Relaxed structures: MnVO4

Biaxial strain was applied to MnVO4 in the (001) plane. Positive strain is tensile. Indices refer to the conventional cell of the ordered crystal (Cmmm). On the tetragonal axes of the simpler crystal in which V and Mn aren't told apart, (001) is of the type {001}. The atoms and the rest of the lattice relaxed, so that the only stress is the imposed one.

MnVO4 (Cmmm), spin-polarized, relaxed in PBE (VASP):
{"group": "Cmmm", "cell": {"a": 6.354, "b": 6.437, "c": 2.862}, "sites": [["Mn", "2c", 0, 0.5, 0.5], ["O", "4g", 0.1978, 0.5, 0], ["O", "4j", 0, 0.1971, 0.5], ["V", "2a", 0, 0, 0]]}

MnVO4 (Cmmm), -2% biaxial strain in the (001) plane, spin-polarized, relaxed in PBE (VASP):
{"group": "Cmmm", "cell": {"a": 6.227, "b": 6.307, "c": 2.915}, "sites": [["Mn", "2c", 0, 0.5, 0.5], ["O", "4g", 0.1971, 0.5, 0], ["O", "4j", 0, 0.1974, 0.5], ["V", "2a", 0, 0, 0]]}

MnVO4 (Cmmm), -1% biaxial strain in the (001) plane, spin-polarized, relaxed in PBE (VASP):
{"group": "Cmmm", "cell": {"a": 6.291, "b": 6.372, "c": 2.885}, "sites": [["Mn", "2c", 0, 0.5, 0.5], ["O", "4g", 0.1975, 0.5, 0], ["O", "4j", 0, 0.1974, 0.5], ["V", "2a", 0, 0, 0]]}

MnVO4 (Cmmm), +1% biaxial strain in the (001) plane, spin-polarized, relaxed in PBE (VASP):
{"group": "Cmmm", "cell": {"a": 6.418, "b": 6.5, "c": 2.842}, "sites": [["Mn", "2c", 0, 0.5, 0.5], ["O", "4g", 0.1979, 0.5, 0], ["O", "4j", 0, 0.1964, 0.5], ["V", "2a", 0, 0, 0]]}

MnVO4 (Cmmm), +2% biaxial strain in the (001) plane, spin-polarized, relaxed in PBE (VASP):
{"group": "Cmmm", "cell": {"a": 6.481, "b": 6.565, "c": 2.825}, "sites": [["Mn", "2c", 0, 0.5, 0.5], ["O", "4g", 0.1978, 0.5, 0], ["O", "4j", 0, 0.1954, 0.5], ["V", "2a", 0, 0, 0]]}

MnVO4 (Cmmm), +2% biaxial strain in the (001) plane, other dimensions held, spin-polarized, relaxed in PBE (VASP):
{"group": "Cmmm", "cell": {"a": 6.481, "b": 6.565, "c": 2.862}, "sites": [["Mn", "2c", 0, 0.5, 0.5], ["O", "4g", 0.1971, 0.5, 0], ["O", "4j", 0, 0.1941, 0.5], ["V", "2a", 0, 0, 0]]}
